KNa3Ba2Sn2O8 (P1)

This crystal was modelled from K2BaTiO4 (C2/m; itself made from RbYO2 by substitution) by replacing Ti by Sn, then replacing 75% of the K by Na in an ordered pattern.

Method
VASP relaxed the cell in PBEsol, with PBE PAW potentials (O, Na_pv, K_sv, Sn_d, Ba_sv), a 520 eV cutoff, Gaussian smearing of 0.02 eV. That geometry also served for the hybrid HSE06@PBE (GPAW). A copy was also relaxed with the machine-learned potential MACE-MPA-0.

Computing times, on virtual CPUs of a shared server
Method | k-points | One run
PBEsol (VASP) | 4×5×4 | not given
LAK (VASP) | 4×5×4 | not given
HSE06@PBE (GPAW) | 3×3×2 | 4.8 min on 6 CPUs
MACE-MPA-0 | n/a | 1.2 s on 1 CPU
One run is the wall time to compute the 16-atom cell from scratch, at fixed geometry with those k-points, plus any analysis of its bands, orbitals and charges, which differs between methods.

Structure
The crystal is triclinic (P1). Its primitive cell in fractional coordinates:
a, b, c = 6.02, 6.792, 7.383 Å; α, β, γ = 117.42°, 87.65°, 106.21°
O 0.2025 0.9886 0.8969
O 0.1996 0.5059 0.8953
O 0.7972 0.5037 0.1125
O 0.7952 0.0122 0.1174
O 0.2193 0.4393 0.271
O 0.2141 0.9445 0.2814
O 0.8074 0.0599 0.728
O 0.7943 0.5724 0.7316
Na 0.4673 0.7078 0.185
Na 0.4683 0.21 0.187
Na 0.5392 0.796 0.8188
K 0.4943 0.2549 0.7669
Sn 0.0002 0.2528 0.0053
Sn 0.0031 0.7532 0.0043
Ba 0.9943 0.7436 0.4973
Ba 0.0036 0.2552 0.5014

Stability
At 0 K, MACE-MPA-0 finds no imaginary vibration in a supercell of 64 atoms. Its PBEsol energy of mixing from K2BaSnO4 and Na2BaSnO4 in the C2/m structure is +11 meV/atom.

Properties
Property | Method and value
Band gap (eV) | PBEsol gives 1.52, HSE06@PBE gives 3.15
Formation energy (eV/atom) | PBEsol gives −1.860, MACE-MPA-0 gives −1.903
Volume per atom (Å³) | PBEsol gives 16.00, MACE-MPA-0 gives 16.77
Bulk modulus (GPa) | MACE-MPA-0 gives 50

In PBEsol the gap is nearly direct in this ordered cell; the valence edge is mainly O p.